Relaxed structures: GeSi7

In GeSi7, every Ge atom was replaced by C or Sn. Each began in the structure of GeSi7, and the atoms and the lattice relaxed within its symmetry.

GeSi7 (I-42m), relaxed in MS2 (VASP):
{"group": "I-42m", "cell": {"a": 5.459, "c": 10.917}, "sites": [["Ge", "2a", 0, 0, 0], ["Si", "2b", 0, 0, 0.5], ["Si", "4d", 0, 0.5, 0.25], ["Si", "8i", 0.2457, 0.2457, 0.6266]]}

SnSi7 (I-42m), relaxed in MS2 (VASP):
{"group": "I-42m", "cell": {"a": 5.567, "c": 11.113}, "sites": [["Si", "2b", 0, 0, 0.5], ["Si", "4d", 0, 0.5, 0.25], ["Si", "8i", 0.2325, 0.2325, 0.6313], ["Sn", "2a", 0, 0, 0]]}
